Crystal record: V3MnP4O16 (Pm)

The starting structure is Materials Project mp-775134.

Method
VASP relaxed the atoms and the lattice in PBE+U, with PBE PAW potentials (O, P, V_pv, Mn_pv), a 520 eV cutoff, Gaussian smearing of 0.05 eV, U = 3.25 eV on V d, U = 3.9 eV on Mn d and 5×4×2 k-points along the computed cell's own vectors. r2SCAN was run once at that geometry, with no U, from the same starting spins. The spins are collinear and spin–orbit coupling is left out, so no moment has an orbital part. An atom's moment is the part within a sphere round it, so the atoms' moments needn't add up to the cell's. In a test, such moments on V to Ni lay typically 0.2 to 0.4 μB from measured ordered moments. In a test, a search of spin orders like the one below ended with antiparallel spins for three in four known antiferromagnets, and with parallel ones for seven in eight ferromagnets.

Computing times, on virtual CPUs of a shared Intel Xeon server
Method | k-points | Work | Runs | Total CPU time
PBE+U (VASP) | 5×4×2 | 1 cell of 24 atoms, relaxed | 8 | 5.1 h
r2SCAN (VASP) | 5×4×2 | 1 cell of 24 atoms, fixed geometry | 1 | 87 min
A total includes any relaxation, mostly from another method's geometry, and further runs for band edges, spin states, other properties or references, whose cells and meshes can differ.

The PBE+U formation energy is against the pure elements, each relaxed by the same method but with no U on V or Mn. It includes the fitted corrections of Wang et al. (2021) that the Materials Project uses: −0.687 eV for each O, −1.700 eV for each V and −1.668 eV for each Mn. In a test on known compounds, such values lay typically 0.05 eV per atom from measured enthalpies, and over 0.18 in one case of ten. It doesn't show whether the crystal is stable against other compounds.

Structure
The crystal is monoclinic (Pm). Its 24-atom cell in extended XYZ format, in Å:
24
Lattice="4.9715 0 0.0308 0 5.9155 0 -0.0597 0 10.0907" pbc="T T T"
O 4.265 2.958 5.578
O 3.598 1.792 3.357
O 3.598 4.124 3.357
O 3.877 0 6.377
O 3.684 0 1.106
O 3.609 1.762 8.42
O 3.609 4.154 8.42
O 3.201 2.958 0.562
O 1.691 0 9.581
O 1.501 4.687 1.717
O 1.501 1.228 1.717
O 1.369 2.958 8.879
O 0.896 2.958 3.618
O 1.128 4.712 6.825
O 1.128 1.203 6.825
O 0.717 0 4.594
P 4.397 2.958 4.069
P 2.867 2.958 9.14
P 2.185 0 0.955
P 0.406 0 6.067
V 2.543 0 7.801
V 2.305 2.958 2.291
V 0.074 2.958 7.399
Mn 4.792 0 2.803

Spin moments in μB, in the same order of atoms:
PBE+U: −0.01 −0.01 −0.01 −0.01 0.00 −0.01 −0.01 −0.01 −0.01 −0.02 −0.02 −0.01 −0.01 −0.01 −0.01 0.01 0.00 0.01 0.01 0.01 1.91 1.22 1.91 4.58
r2SCAN: −0.01 0.00 0.00 −0.02 0.01 0.00 0.00 0.00 −0.02 −0.01 −0.01 −0.01 −0.01 −0.01 −0.01 0.01 0.01 0.01 0.01 0.01 1.84 1.33 1.87 4.42

Results
Net spin moment of the 24-atom cell: PBE+U gives 10.00 μB, r2SCAN gives 10.00 μB
Formation energy: PBE+U gives −2.619 eV/atom
Volume: PBE+U gives 12.37 Å³ per atom

In PBE+U the state given has parallel spins, and a gap at the computed k-points. Its spins started with sizes of 3 μB on V and 5 μB on Mn. The crystal was first relaxed from a start with parallel spins, and two other patterns of signs were then tried at that geometry. The first state is the one given. The nearest other had antiparallel spins that don't cancel, with a net moment of 2.00 μB for this cell, and lay within 1 meV per atom of Mn or V of it, above or below. So small a difference leaves the true order open. The relaxation kept the symmetry of the atoms and their starting spins. Any distortions of under 0.02 Å were then averaged out.